Relaxed structures: TiSi3C4

Films of TiSi3C4 with (11-20) faces were cut to different thicknesses. Each has the bulk's composition, and bare surfaces. Indices refer to the conventional cell of the ordered crystal (P3m1). The in-plane lattice was held at the bulk's, and all atoms relaxed.

The (11-20) surface of TiSi3C4 (P3m1), 4.7 Å film, relaxed in PBEsol (VASP):
24
Lattice="10.3096 0 0 0 5.4307 0 0 0 16.1354" pbc="T T F"
Ti 3.054 2.728 6.326
C 2.5 4.64 6.416
C 7.719 0.937 6.547
C 0.008 2.791 6.473
C 5.003 2.586 6.58
Si 8.548 2.522 6.704
Si 0.76 4.415 6.741
Si 5.954 1.056 6.75
Ti 3.241 0.091 8.068
C 10.252 0.078 8.068
Si 0.596 1.884 8.068
C 2.445 1.938 8.068
Si 5.762 3.514 8.068
C 7.729 3.585 8.068
C 5.312 5.324 8.068
Si 8.339 5.406 8.068
Si 5.954 1.056 9.385
Si 8.548 2.522 9.431
Si 0.76 4.415 9.394
C 7.719 0.937 9.589
C 5.003 2.586 9.555
C 0.008 2.791 9.662
C 2.5 4.64 9.72
Ti 3.054 2.728 9.809

The (11-20) surface of TiSi3C4 (P3m1), 6.3 Å film, relaxed in PBEsol (VASP):
32
Lattice="10.3096 0 0 0 5.4307 0 0 0 17.7031" pbc="T T F"
Ti 3.087 2.694 6.321
C 2.484 4.568 6.376
C -0.001 2.747 6.528
C 7.691 0.997 6.628
C 5.019 2.667 6.593
Si 8.543 2.558 6.777
Si 0.765 4.356 6.812
Si 5.932 1.135 6.867
Si 0.618 1.802 8.009
C 2.462 1.838 8.024
Si 5.815 3.61 7.991
C 7.747 3.642 8.028
Ti 3.211 5.427 8.012
Si 8.362 5.422 8.033
C 10.268 0.021 8.07
C 5.277 5.395 8.1
C 5.277 2.68 9.604
C 10.268 2.737 9.633
Si 5.815 0.895 9.712
C 7.747 0.926 9.675
Ti 3.211 2.712 9.691
Si 8.362 2.707 9.67
Si 0.618 4.517 9.694
C 2.462 4.553 9.679
Si 5.932 3.85 10.836
Si 0.765 1.641 10.891
Si 8.543 5.273 10.926
C 7.691 3.712 11.075
C 5.019 5.382 11.11
C -0.001 0.031 11.175
C 2.484 1.852 11.327
Ti 3.087 5.409 11.383

The (11-20) surface of TiSi3C4 (P3m1), 7.8 Å film, relaxed in PBEsol (VASP):
40
Lattice="10.3096 0 0 0 5.4307 0 0 0 19.2708" pbc="T T F"
Ti 3.102 2.693 6.288
C 2.468 4.56 6.331
C 10.299 2.738 6.531
C 7.68 0.999 6.619
C 5.018 2.692 6.617
Si 8.539 2.554 6.784
Si 0.757 4.343 6.791
Si 5.925 1.148 6.86
Si 8.364 0.005 8.048
Si 0.613 1.811 8.043
C 2.463 1.832 7.988
Si 5.819 3.613 8.045
Ti 3.194 5.42 7.969
C 10.271 0.022 8.065
C 7.749 3.651 8.055
C 5.262 5.401 8.097
Si 5.871 0.906 9.635
C 7.796 0.885 9.635
Ti 3.218 2.692 9.635
C 5.307 2.713 9.635
Si 8.381 2.699 9.635
C 10.295 2.701 9.635
Si 0.602 4.514 9.635
C 2.462 4.542 9.635
Si 8.364 0.005 11.223
C 10.271 0.022 11.205
Si 0.613 1.811 11.227
Si 5.819 3.613 11.226
C 7.749 3.651 11.216
C 5.262 5.401 11.174
C 2.463 1.832 11.283
Ti 3.194 5.42 11.302
Si 5.925 1.148 12.411
Si 8.539 2.554 12.487
Si 0.757 4.343 12.48
C 7.68 0.999 12.652
C 5.018 2.692 12.653
C 10.299 2.738 12.74
C 2.468 4.56 12.94
Ti 3.102 2.693 12.983
